Relaxed structures: Hf2InC

In Hf2InC, every Hf atom was replaced by Sc or Nb. Each began in the structure of Hf2InC, and the atoms and the lattice relaxed within its symmetry.

Hf2InC (P63/mmc), relaxed in PBEsol (GPAW):
{"group": "P6_3/mmc", "cell": {"a": 3.294, "c": 14.695}, "sites": [["C", "2a", 0, 0, 0], ["Hf", "4f", "1/3", "2/3", 0.0827], ["In", "2d", "1/3", "2/3", 0.75]]}

Sc2InC (P63/mmc), relaxed in PBEsol (GPAW) (doubtful):
{"group": "P6_3/mmc", "cell": {"a": 3.31, "c": 15.171}, "sites": [["C", "2a", 0, 0, 0], ["In", "2d", "1/3", "2/3", 0.75], ["Sc", "4f", "1/3", "2/3", 0.0804]]}

Nb2InC (P63/mmc), held on the lattice of Hf2InC, relaxed in PBEsol (GPAW):
{"group": "P6_3/mmc", "cell": {"a": 3.294, "c": 14.696}, "sites": [["C", "2a", 0, 0, 0], ["In", "2d", "1/3", "2/3", 0.75], ["Nb", "4f", "1/3", "2/3", 0.0785]]}
